Relaxed structures: Ge2Si5C

One point defect at a time was put into Ge2Si5C: C vacancy; Si vacancy (site 3 of 5). The perfect cell has 32 atoms. Its lattice was held, and the atoms relaxed.

Ge2Si5C (Pm), relaxed in PBE (VASP):
{"group": "Pm", "cell": {"a": 6.466, "b": 3.708, "c": 6.508, "beta": 109.29}, "sites": [["C", "1a", 0.8794, 0, 0.6305], ["Ge", "1a", 0.7628, 0, 0.2837], ["Ge", "1b", 0.2524, 0.5, 0.2549], ["Si", "1a", 0.2076, 0, 0.7347], ["Si", "1a", 0.3741, 0, 0.1143], ["Si", "1b", 0.3763, 0.5, 0.6333], ["Si", "1b", 0.7728, 0.5, 0.7302], ["Si", "1b", 0.8745, 0.5, 0.1183]]}

A neutral C vacancy in Ge2Si5C (Pm), 32-atom cell, relaxed in PBE (VASP):
31
Lattice="4.3559 0 6.1154 -2.1524 7.4154 6.0975 -2.1524 -7.4154 6.0975" pbc="T T T"
Si 0.077 -3.704 4.937
Si 0.111 0 4.873
Si 0.077 3.704 4.937
C 0.026 -3.613 6.913
C 0.092 0 6.888
C 0.026 3.613 6.913
Si -0.771 -1.847 7.55
Si -0.771 1.847 7.55
Si -0.95 -5.234 7.615
Ge 2.045 -3.652 7.612
Ge 2.111 0 7.597
Ge 2.045 3.652 7.612
Si -0.95 5.234 7.615
Si -1.013 -1.882 9.939
Si -1.013 1.882 9.939
Si -1.02 -5.51 9.989
Si 2.282 -3.598 10.048
Si 2.321 0 10.016
Si 2.282 3.598 10.048
Si -1.02 5.51 9.989
Ge 1.306 -5.736 10.44
Ge 1.306 5.736 10.44
Si -2.227 0 10.543
Ge 1.082 -1.754 10.985
Ge 1.082 1.754 10.985
Si 1.24 -5.56 12.825
Si 1.24 5.56 12.825
Ge -1.98 0 13.032
Si 1.182 -1.714 13.353
Si 1.182 1.714 13.353
Si 0.287 0 14.894

A neutral Si vacancy (site 3 of 5) in Ge2Si5C (Pm), 32-atom cell, relaxed in PBE (VASP):
31
Lattice="4.3559 0 6.1154 -2.1524 7.4154 6.0975 -2.1524 -7.4154 6.0975" pbc="T T T"
Si 1.028 -1.796 3.73
Si 0.927 1.854 3.727
Si 0.025 -3.611 4.85
Si 0.015 0.042 4.879
Si 0.015 3.666 4.879
C 0.219 -3.133 6.659
C -0.045 0.085 6.875
C -0.045 3.622 6.875
Si -0.795 -1.737 7.422
Si -0.795 5.445 7.422
Ge 1.928 -3.632 7.535
Ge 1.983 0.057 7.549
Si -0.932 1.854 7.523
Ge 1.983 3.651 7.549
Si -1.125 -1.912 9.827
Si 2.253 0.003 9.945
Si 2.253 3.705 9.945
Si 2.225 -3.688 9.954
Si -1.167 1.854 9.971
Ge 1.025 -5.562 10.738
Ge 1.028 -1.828 10.702
Ge 1.054 1.854 10.683
Ge 1.028 5.535 10.702
Si -2.127 -0.096 10.948
C -1.933 -0.575 12.757
Si 1.222 -1.899 13.008
Si 1.075 1.854 12.998
Si 1.222 5.606 13.008
Si 1.329 -5.562 13.166
Ge -0.224 -0.075 13.632
Si 0.072 -0.02 16.052
